Relaxed structures: FeNi5P

In FeNi5P, a fraction x of the P atoms was replaced by As. Every composition used one cell of 14 atoms with 2 of these sites, and the atoms and the lattice relaxed.

FeNi5P (P4/mmm), spin-polarized, relaxed in PBEsol (VASP):
{"group": "P4/mmm", "cell": {"a": 3.547, "c": 6.142}, "sites": [["Fe", "1a", 0, 0, 0], ["Ni", "1c", 0.5, 0.5, 0], ["Ni", "4i", 0, 0.5, 0.2844], ["P", "1d", 0.5, 0.5, 0.5]]}

Fe2Ni10AsP (I4/mmm), spin-polarized, relaxed in r2SCAN (VASP):
{"group": "I4/mmm", "cell": {"a": 5.097, "c": 12.427}, "sites": [["As", "2b", 0, 0, 0.5], ["Fe", "4d", 0, 0.5, 0.25], ["Ni", "4e", 0, 0, 0.2527], ["Ni", "16m", 0.2444, 0.2444, 0.1115], ["P", "2a", 0, 0, 0]]}
